Crystal record: Hg4SeTe3 (Pmm2)

The starting structure is that of Cd4SeTe3 (Pmm2), with Cd replaced by Hg.

We optimised the atoms and lattice with plane-wave PBEsol in VASP, keeping the symmetry. For comparison we relaxed it with the machine-learned potential PET-OMat-S.

Computing times, on virtual CPUs of a shared server
Method | k-points | One run
PBEsol (VASP) | 6×3×4 | not given
r2SCAN (GPAW) | 6×3×4 | 4.1 min on 6 CPUs
HSEsol (VASP) | 3×2×2 | not given
PET-OMat-S | n/a | under 1 s on 1 CPU
One run is the wall time to compute the 8-atom cell from scratch, at fixed geometry with those k-points, plus any analysis of its bands, orbitals and charges, which differs between methods.

The crystal is orthorhombic (Pmm2). Its primitive cell in POSCAR format:
Hg4SeTe3
1.0
4.5472 0 0
0 9.1051 0
0 0 6.4043
Se Te Hg
1 3 4
Direct
0.5 0 0.749
0 0.7572 0.2495
0.5 0.5 0.7505
0 0.2428 0.2495
0 0 0.9763
0.5 0.759 0.5077
0 0.5 0.0098
0.5 0.241 0.5077

At 0 K, PBEsol finds no imaginary vibration at the zone centre.

Property | Method and value
Formation energy (eV/atom) | PBEsol gives −0.152, PET-OMat-S gives −0.165
Volume per atom (Å³) | PBEsol gives 33.14, PET-OMat-S gives 35.34
Bulk modulus (GPa) | PBEsol gives 44, PET-OMat-S gives 34

It has no band gap in PBEsol.